Relaxed structures: AgCu5I6

The amount of Te in AgCu5I6 was varied, by putting it in place of one I atom (site 1 of 6) in cells of 24 and 12 atoms. In each cell the atoms and the lattice relaxed.

Te substituting for I (site 1 of 6) in AgCu5I6 (Pm), 8.33% Te, relaxed in PBE (GPAW):
24
Lattice="0 -8.681 0 7.566 -4.3405 0.0363 0.0516 4.3405 10.7911" pbc="T T T"
I 0.032 -4.34 0.219
Te 0.015 0 0.203
Cu 5.137 -4.34 0.84
Cu 5.015 -8.681 0.866
Cu 1.244 -6.624 0.952
Cu 1.244 -2.057 0.952
I 5.035 -8.681 3.54
I 5.032 -4.34 3.541
I 1.303 -6.499 3.656
I 1.303 -2.182 3.656
Cu 6.303 -6.5 4.411
Cu 6.303 -2.181 4.411
Cu 2.579 -4.34 4.54
Cu 2.555 0 4.514
I 6.223 -6.527 7.045
I 6.223 -2.154 7.045
I 2.657 -4.34 7.168
I 2.672 0 7.162
Cu 3.829 -6.497 8.129
Cu 3.829 -2.184 8.129
Ag 7.59 -4.34 8.226
Ag 7.593 -8.681 8.366
I 3.823 -2.161 10.784
I 3.823 2.161 10.784

Te substituting for I (site 1 of 6) in AgCu5I6 (Pm), 16.7% Te, relaxed in PBE (GPAW):
12
Lattice="0 -4.2937 0 -7.5709 0 -0.0118 -0.0162 0 -10.803" pbc="T T T"
Te -7.567 0 -10.606
Cu -2.443 0 -10.006
Cu -6.408 -2.147 -9.911
I -2.58 0 -7.289
I -6.319 -2.147 -7.173
Cu -1.3 -2.147 -6.395
Cu -5.038 0 -6.292
I -1.369 -2.147 -3.775
I -4.953 0 -3.665
Cu -3.761 -2.147 -2.684
Ag -7.564 0 -2.473
I -3.8 -2.147 -0.032
